Relaxed structures: HfZrCN

In HfZrCN, every Hf atom was replaced by Ti, V or Nb. Each began in the structure of HfZrCN, and the atoms and the lattice relaxed within its symmetry.

TiZrCN (R3m), relaxed in r2SCAN (VASP):
{"group": "R3m", "cell": {"a": 3.17, "c": 15.489}, "sites": [["C", "3a", 0, 0, 0.2445], ["N", "3a", 0, 0, 0.7545], ["Ti", "3a", 0, 0, 0.5014], ["Zr", "3a", 0, 0, 0.9996]]}

TiZrCN (R3m), relaxed in PBEsol (VASP):
{"group": "R3m", "cell": {"a": 3.146, "c": 15.358}, "sites": [["C", "3a", 0, 0, 0.2443], ["N", "3a", 0, 0, 0.7549], ["Ti", "3a", 0, 0, 0.5009], ["Zr", "3a", 0, 0, 0.9999]]}

VZrCN (R3m), relaxed in r2SCAN (VASP):
{"group": "R3m", "cell": {"a": 3.12, "c": 15.167}, "sites": [["C", "3a", 0, 0, 0.2417], ["N", "3a", 0, 0, 0.7561], ["V", "3a", 0, 0, 0.5031], ["Zr", "3a", 0, 0, 0.9991]]}

VZrCN (R3m), relaxed in PBEsol (VASP):
{"group": "R3m", "cell": {"a": 3.095, "c": 15.042}, "sites": [["C", "3a", 0, 0, 0.7587], ["N", "3a", 0, 0, 0.2432], ["V", "3a", 0, 0, 0.4976], ["Zr", "3a", 0, 0, 0.0005]]}

NbZrCN (R3m), held on the lattice of HfZrCN, relaxed in r2SCAN (VASP):
{"group": "R3m", "cell": {"a": 3.261, "c": 16.004}, "sites": [["C", "3a", 0, 0, 0.7533], ["N", "3a", 0, 0, 0.2478], ["Nb", "3a", 0, 0, 0.4964], ["Zr", "3a", 0, 0, 0.0025]]}

NbZrCN (R3m), held on the lattice of HfZrCN, relaxed in PBEsol (VASP):
{"group": "R3m", "cell": {"a": 3.241, "c": 15.887}, "sites": [["C", "3a", 0, 0, 0.2465], ["N", "3a", 0, 0, 0.7526], ["Nb", "3a", 0, 0, 0.5029], ["Zr", "3a", 0, 0, 0.9979]]}
